Relaxed structures: Hf2S

In Hf2S, one Hf atom in 16 was replaced by V or Cd. All runs used one cell of 24 atoms, in which the atoms and the lattice relaxed.

Hf2S (P63/mmc), relaxed in SG4 (VASP):
{"group": "P6_3/mmc", "cell": {"a": 3.339, "c": 11.67}, "sites": [["Hf", "4f", "1/3", "2/3", 0.1015], ["S", "2b", 0, 0, 0.25]]}

Hf2S (P63/mmc), relaxed in HSE12s (our DFT code):
{"group": "P6_3/mmc", "cell": {"a": 3.382, "c": 11.754}, "sites": [["Hf", "4f", "1/3", "2/3", 0.6009], ["S", "2b", 0, 0, 0.25]]}

V substituting for Hf in Hf2S (P63/mmc), 1 in 16, spin-polarized, relaxed in r2SCAN (our DFT code):
{"group": "P3m1", "cell": {"a": 6.73, "c": 11.718}, "sites": [["Hf", "1a", 0, 0, 0.3995], ["Hf", "1c", "2/3", "1/3", 0.599], ["Hf", "1c", "2/3", "1/3", 0.8982], ["Hf", "3d", 0.1636, 0.3272, 0.9023], ["Hf", "3d", 0.1672, 0.3344, 0.5997], ["Hf", "3d", 0.5004, 0.0008, 0.3988], ["Hf", "3d", 0.5022, 0.0045, 0.0988], ["S", "1b", "1/3", "2/3", 0.2493], ["S", "1b", "1/3", "2/3", 0.7524], ["S", "3d", 0.3299, 0.165, 0.2479], ["S", "3d", 0.3318, 0.1659, 0.7498], ["V", "1a", 0, 0, 0.11]]}

V substituting for Hf in Hf2S (P63/mmc), 1 in 16, spin-polarized, relaxed in PBEsol (our DFT code):
{"group": "P3m1", "cell": {"a": 6.648, "c": 11.618}, "sites": [["Hf", "1a", 0, 0, 0.3988], ["Hf", "1c", "2/3", "1/3", 0.6006], ["Hf", "1c", "2/3", "1/3", 0.8966], ["Hf", "3d", 0.1627, 0.3254, 0.9029], ["Hf", "3d", 0.1676, 0.3352, 0.6009], ["Hf", "3d", 0.5007, 0.0014, 0.3969], ["Hf", "3d", 0.5019, 0.0039, 0.101], ["S", "1b", "1/3", "2/3", 0.2497], ["S", "1b", "1/3", "2/3", 0.754], ["S", "3d", 0.3249, 0.1624, 0.2449], ["S", "3d", 0.3313, 0.1657, 0.7504], ["V", "1a", 0, 0, 0.1089]]}

V substituting for Hf in Hf2S (P63/mmc), 1 in 16, spin-polarized, relaxed in HSE06 (our DFT code):
{"group": "P3m1", "cell": {"a": 6.73, "c": 11.767}, "sites": [["Hf", "1a", 0, 0, 0.3995], ["Hf", "1c", "2/3", "1/3", 0.5987], ["Hf", "1c", "2/3", "1/3", 0.8971], ["Hf", "3d", 0.163, 0.3259, 0.9006], ["Hf", "3d", 0.1672, 0.3345, 0.5995], ["Hf", "3d", 0.5001, 0.0002, 0.3991], ["Hf", "3d", 0.5021, 0.0043, 0.098], ["S", "1b", "1/3", "2/3", 0.2487], ["S", "1b", "1/3", "2/3", 0.7516], ["S", "3d", 0.3318, 0.1659, 0.7488], ["S", "3d", 0.333, 0.1665, 0.2495], ["V", "1a", 0, 0, 0.1179]]}

V substituting for Hf in Hf2S (P63/mmc), 1 in 16, spin-polarized, relaxed in HSE12s (our DFT code):
{"group": "P3m1", "cell": {"a": 6.74, "c": 11.776}, "sites": [["Hf", "1a", 0, 0, 0.3995], ["Hf", "1c", "2/3", "1/3", 0.5992], ["Hf", "1c", "2/3", "1/3", 0.8967], ["Hf", "3d", 0.1636, 0.3271, 0.8999], ["Hf", "3d", 0.1671, 0.3342, 0.5998], ["Hf", "3d", 0.5, 0, 0.3991], ["Hf", "3d", 0.502, 0.0039, 0.098], ["S", "1b", "1/3", "2/3", 0.2485], ["S", "1b", "1/3", "2/3", 0.7512], ["S", "3d", 0.332, 0.166, 0.7487], ["S", "3d", 0.334, 0.167, 0.2503], ["V", "1a", 0, 0, 0.1177]]}

Cd substituting for Hf in Hf2S (P63/mmc), 1 in 16, relaxed in r2SCAN (our DFT code):
{"group": "P3m1", "cell": {"a": 6.755, "c": 11.827}, "sites": [["Cd", "1a", 0, 0, 0.0812], ["Hf", "1a", 0, 0, 0.4002], ["Hf", "1c", "2/3", "1/3", 0.6013], ["Hf", "1c", "2/3", "1/3", 0.898], ["Hf", "3d", 0.1661, 0.3322, 0.6002], ["Hf", "3d", 0.169, 0.338, 0.8975], ["Hf", "3d", 0.5006, 0.0011, 0.4022], ["Hf", "3d", 0.5029, 0.0058, 0.0995], ["S", "1b", "1/3", "2/3", 0.2482], ["S", "1b", "1/3", "2/3", 0.7479], ["S", "3d", 0.3319, 0.1659, 0.7506], ["S", "3d", 0.34, 0.17, 0.2577]]}

Cd substituting for Hf in Hf2S (P63/mmc), 1 in 16, relaxed in PBEsol (our DFT code):
{"group": "P3m1", "cell": {"a": 6.679, "c": 11.746}, "sites": [["Cd", "1a", 0, 0, 0.0824], ["Hf", "1a", 0, 0, 0.3999], ["Hf", "1c", "2/3", "1/3", 0.6022], ["Hf", "1c", "2/3", "1/3", 0.8964], ["Hf", "3d", 0.1659, 0.3319, 0.6012], ["Hf", "3d", 0.1691, 0.3382, 0.8967], ["Hf", "3d", 0.5002, 0.0003, 0.4013], ["Hf", "3d", 0.5038, 0.0076, 0.1006], ["S", "1b", "1/3", "2/3", 0.2477], ["S", "1b", "1/3", "2/3", 0.7475], ["S", "3d", 0.3316, 0.1658, 0.7508], ["S", "3d", 0.3402, 0.1701, 0.2574]]}

Cd substituting for Hf in Hf2S (P63/mmc), 1 in 16, relaxed in SG4 (VASP):
{"group": "P3m1", "cell": {"a": 6.665, "c": 11.749}, "sites": [["Cd", "1a", 0, 0, 0.0827], ["Hf", "1a", 0, 0, 0.3995], ["Hf", "1c", "2/3", "1/3", 0.6028], ["Hf", "1c", "2/3", "1/3", 0.8959], ["Hf", "3d", 0.1659, 0.3319, 0.6017], ["Hf", "3d", 0.169, 0.3381, 0.8963], ["Hf", "3d", 0.5002, 0.0003, 0.4008], ["Hf", "3d", 0.5038, 0.0076, 0.1012], ["S", "1b", "1/3", "2/3", 0.2479], ["S", "1b", "1/3", "2/3", 0.7476], ["S", "3d", 0.3316, 0.1658, 0.7508], ["S", "3d", 0.3405, 0.1702, 0.2571]]}

Cd substituting for Hf in Hf2S (P63/mmc), 1 in 16, relaxed in HSE06 (our DFT code):
{"group": "P3m1", "cell": {"a": 6.752, "c": 11.845}, "sites": [["Cd", "1a", 0, 0, 0.0823], ["Hf", "1a", 0, 0, 0.3999], ["Hf", "1c", "2/3", "1/3", 0.6015], ["Hf", "1c", "2/3", "1/3", 0.8978], ["Hf", "3d", 0.1662, 0.3324, 0.6003], ["Hf", "3d", 0.1685, 0.337, 0.8974], ["Hf", "3d", 0.5007, 0.0015, 0.4021], ["Hf", "3d", 0.5027, 0.0053, 0.0995], ["S", "1b", "1/3", "2/3", 0.2484], ["S", "1b", "1/3", "2/3", 0.7481], ["S", "3d", 0.3318, 0.1659, 0.7505], ["S", "3d", 0.3404, 0.1702, 0.2577]]}
